Relaxed structures: SnGeSi8C10

Shear strain was applied to SnGeSi8C10 between [001] and [010]. The strain is the decrease of the right angle between them, in hundredths of a radian. Indices refer to the conventional cell of the ordered crystal (Pm). On the hexagonal axes of the simpler crystal in which Ge and Sn aren't told apart, [010] is of the type <11-20>. Only the atoms relaxed in the strained cells.

SnGeSi8C10 (Pm), +1.8% shear strain between [001] and [010], relaxed in PBEsol (VASP):
20
Lattice="0.0283 3.14 0 -0.7591 -0.0068 -5.3911 -13.0181 -0.1171 -0.0001" pbc="T T T"
C -0.954 3.118 -5.361
Si -9.061 1.495 -5.121
Si -3.959 3.103 -4.938
C -10.882 1.476 -4.784
C -5.834 3.085 -4.672
Si -6.329 1.514 -3.686
Si -1.207 3.123 -3.479
C -8.195 1.497 -3.42
C -3.094 3.106 -3.216
Ge -11.431 1.477 -2.973
C -0.437 1.556 -2.686
Si -8.713 -0.074 -2.452
C -10.591 -0.095 -2.263
Si -3.605 1.536 -2.24
C -5.473 1.519 -1.977
Si -5.973 -0.052 -0.994
Si -0.877 1.555 -0.806
C -7.851 -0.067 -0.731
C -2.749 1.54 -0.539
Sn -11.127 -0.082 -0.266

SnGeSi8C10 (Pm), +3.6% shear strain between [001] and [010], relaxed in PBEsol (VASP):
20
Lattice="0.0565 3.14 0 -0.7591 -0.0137 -5.3911 -13.0181 -0.2343 -0.0001" pbc="T T T"
C -0.925 3.096 -5.363
Si -9.047 1.42 -5.119
Si -3.931 3.066 -4.941
C -10.867 1.382 -4.781
C -5.806 3.03 -4.673
Si -6.315 1.458 -3.686
Si -1.179 3.106 -3.482
C -8.18 1.425 -3.419
C -3.066 3.073 -3.22
Ge -11.417 1.384 -2.971
C -0.423 1.542 -2.688
Si -8.713 -0.147 -2.449
C -10.59 -0.19 -2.26
Si -3.591 1.503 -2.242
C -5.459 1.468 -1.978
Si -5.974 -0.103 -0.994
Si -0.863 1.54 -0.809
C -7.851 -0.134 -0.73
C -2.735 1.51 -0.543
Sn -11.126 -0.163 -0.263

SnGeSi8C10 (Pm), +5.4% shear strain between [001] and [010], relaxed in PBEsol (VASP):
20
Lattice="0.0848 3.14 0 -0.7591 -0.0205 -5.3911 -13.0181 -0.3514 -0.0001" pbc="T T T"
C -0.896 3.074 -5.366
Si -9.032 1.345 -5.115
Si -3.904 3.028 -4.946
C -10.852 1.289 -4.776
C -5.778 2.975 -4.674
Si -6.301 1.402 -3.686
Si -1.152 3.089 -3.485
C -8.165 1.352 -3.416
C -3.039 3.039 -3.225
Ge -11.402 1.291 -2.966
C -0.409 1.528 -2.69
Si -8.713 -0.221 -2.445
C -10.589 -0.284 -2.254
Si -3.578 1.469 -2.247
C -5.445 1.417 -1.978
Si -5.974 -0.155 -0.994
Si -0.85 1.525 -0.813
C -7.851 -0.202 -0.727
C -2.721 1.48 -0.548
Sn -11.126 -0.243 -0.258
